Relaxed structures: CuIn2Sb2

Films of CuIn2Sb2 with (001) faces were cut to different thicknesses. Each has the bulk's composition, and bare surfaces. Indices refer to the conventional cell of the ordered crystal (P21/c). The in-plane lattice was held at the bulk's, and all atoms relaxed.

CuIn2Sb2 (P21/c), relaxed in PBEsol:
{"group": "P2_1/c", "cell": {"a": 6.724, "b": 6.252, "c": 6.209, "beta": 115.68}, "sites": [["Cu", "2a", 0, 0, 0], ["In", "4e", 0.2584, 0.6839, 0.2979], ["Sb", "4e", 0.2617, 0.198, 0.4613]]}

The (001) surface of CuIn2Sb2 (P21/c), 5.6 Å film, relaxed in r2SCAN:
10
Lattice="6.7627 0 0 0 6.3345 0 0 0 18.0308" pbc="T T F"
In 6.348 0.198 6.619
Sb 6.622 3.514 7.743
Sb 3.41 6.167 7.683
Cu 1.521 1.566 7.994
In 3.849 2.807 8.37
In 0.63 5.974 9.661
Cu 2.958 4.734 10.037
Sb 4.62 0.347 10.288
Sb 1.069 3 10.348
In 4.893 3.366 11.412

The (001) surface of CuIn2Sb2 (P21/c), 5.6 Å film, relaxed in PBEsol:
10
Lattice="6.7249 0 0 0 6.2525 0 0 0 18.0308" pbc="T T F"
In 6.158 0.209 6.877
Sb 3.261 5.986 7.631
Cu 1.476 1.537 7.931
Sb 6.571 3.499 7.884
In 3.717 2.837 8.201
In 0.737 5.963 9.83
Sb 4.608 0.373 10.147
Cu 2.978 4.664 10.099
Sb 1.193 2.859 10.4
In 5.021 3.335 11.154

The (001) surface of CuIn2Sb2 (P21/c), 8.4 Å film, relaxed in r2SCAN:
15
Lattice="6.7627 0 0 0 6.3345 0 0 0 20.8258" pbc="T T F"
In 6.062 0.263 6.493
Sb 6.471 3.422 7.247
Sb 3.18 6.216 7.759
Cu 1.393 1.697 8.137
In 3.821 3.043 8.452
In 0.559 5.517 9.219
Sb 4.738 0.328 10.238
Cu 2.924 4.751 10.413
Sb 1.109 2.839 10.588
In 5.288 3.984 11.607
In 2.026 0.125 12.374
Cu 4.454 1.471 12.689
Sb 2.667 3.286 13.067
Sb 6.139 6.08 13.579
In 6.548 2.904 14.333

The (001) surface of CuIn2Sb2 (P21/c), 8.4 Å film, relaxed in PBEsol:
15
Lattice="6.7249 0 0 0 6.2525 0 0 0 20.8258" pbc="T T F"
In 6.054 0.334 6.742
Sb 6.478 3.477 7.33
Sb 3.176 6.095 7.753
Cu 1.424 1.691 8.097
In 3.788 3.016 8.415
In 0.589 5.562 9.402
Sb 4.681 0.383 10.274
Cu 2.907 4.689 10.413
Sb 1.133 2.743 10.552
In 5.226 3.816 11.424
In 2.026 0.11 12.411
Cu 4.391 1.436 12.729
Sb 2.638 3.284 13.073
Sb 6.061 5.901 13.496
In 6.485 2.792 14.084

The (001) surface of CuIn2Sb2 (P21/c), 11.2 Å film, relaxed in r2SCAN:
20
Lattice="6.7627 0 0 0 6.3345 0 0 0 23.6208" pbc="T T F"
In 6.497 0.169 6.499
Sb 6.72 3.5 7.556
Sb 3.579 6.231 7.687
Cu 1.656 1.594 7.878
In 3.814 3.146 8.13
In 0.813 5.949 9.491
Sb 1.105 2.913 10.208
Sb 4.817 0.263 10.264
Cu 3.038 4.712 10.269
In 5 3.195 11.234
In 2.216 0.028 12.387
Cu 4.178 1.545 13.352
Sb 2.398 3.43 13.356
Sb 6.11 6.08 13.413
In 6.403 2.781 14.13
In 3.402 6.314 15.491
Cu 5.559 4.761 15.743
Sb 3.636 3.064 15.934
Sb 0.496 0.332 16.065
In 0.719 3.337 17.122

The (001) surface of CuIn2Sb2 (P21/c), 11.2 Å film, relaxed in PBEsol:
20
Lattice="6.7249 0 0 0 6.2525 0 0 0 23.6208" pbc="T T F"
In 6.314 0.2 6.657
Sb 6.623 3.459 7.641
Sb 3.426 6.047 7.767
Cu 1.578 1.557 7.955
In 3.789 2.979 8.297
In 0.711 5.811 9.537
Sb 4.727 0.367 10.331
Sb 1.104 2.818 10.323
Cu 2.98 4.686 10.29
In 5.017 3.338 11.312
In 2.158 0.212 12.309
Cu 4.196 1.56 13.331
Sb 2.448 3.493 13.29
Sb 6.071 5.944 13.298
In 6.465 2.684 14.083
In 3.387 6.105 15.324
Cu 5.597 4.683 15.665
Sb 3.749 2.921 15.854
Sb 0.552 0.333 15.98
In 0.861 3.326 16.964
